Crystal record: RbMnC3N3 (Fm-3m)

RbMnC3N3 was modelled from CsMnC3N3 (Fm-3m) by replacing Cs by Rb.

Structure relaxed by PBEsol in the program VASP. Relaxed separately: the machine-learned potential SevenNet-0.

Computing times, on virtual CPUs of a shared Intel Xeon server
Method | k-points | One run
PBEsol (VASP) | 5×5×5 | not given
r2SCAN (Quantum ESPRESSO) | 5×5×5 | 8 min on 16 CPUs
MN15-L (VASP) | 5×5×5 | not given
SevenNet-0 | n/a | under 1 s on 1 CPU
One run is the wall time to compute the 16-atom cell from scratch, at fixed geometry with those k-points, plus any analysis of its bands, orbitals and charges, which differs between methods.

The formation energy's elemental references include diamond-cubic C and antiferromagnetic fcc Mn. The density of states is a broadened average over interpolated bands, and can be 20% or more from the value at the Fermi level itself. The spins were started parallel, and another order may lie lower.

data_RbMnC3N3
_symmetry_space_group_name_H-M 'Fm-3m'
_symmetry_Int_Tables_number 225
_cell_length_a 9.938
_cell_length_b 9.938
_cell_length_c 9.938
_cell_angle_alpha 90
_cell_angle_beta 90
_cell_angle_gamma 90
loop_
_atom_site_label
_atom_site_fract_x
_atom_site_fract_y
_atom_site_fract_z
C1 0 0 0.1893
N1 0 0 0.3087
Mn1 0 0 0
Mn2 0 0 0.5
Rb1 0.25 0.25 0.25

Property | PBEsol | SevenNet-0
Formation energy (eV/atom) | −0.174 | −0.208
Spin moment per atom (μB) | 0.12 | n/a
Volume per atom (Å³) | 15.34 | 16.03
Bulk modulus (GPa) | n/a | 59
Density of states within 0.4 eV of E_F (states/eV per atom) | 0.23 | n/a

It has no band gap in PBEsol, and the states at the Fermi level are mainly Mn d. The hybrid HSE06 in the program VASP has no result, as it failed a test of convergence. PBEsol+DMFT in the program w2dynamics has no result, as its self-consistent loop didn't settle.

At 0 K, SevenNet-0 finds no imaginary vibration at the zone centre.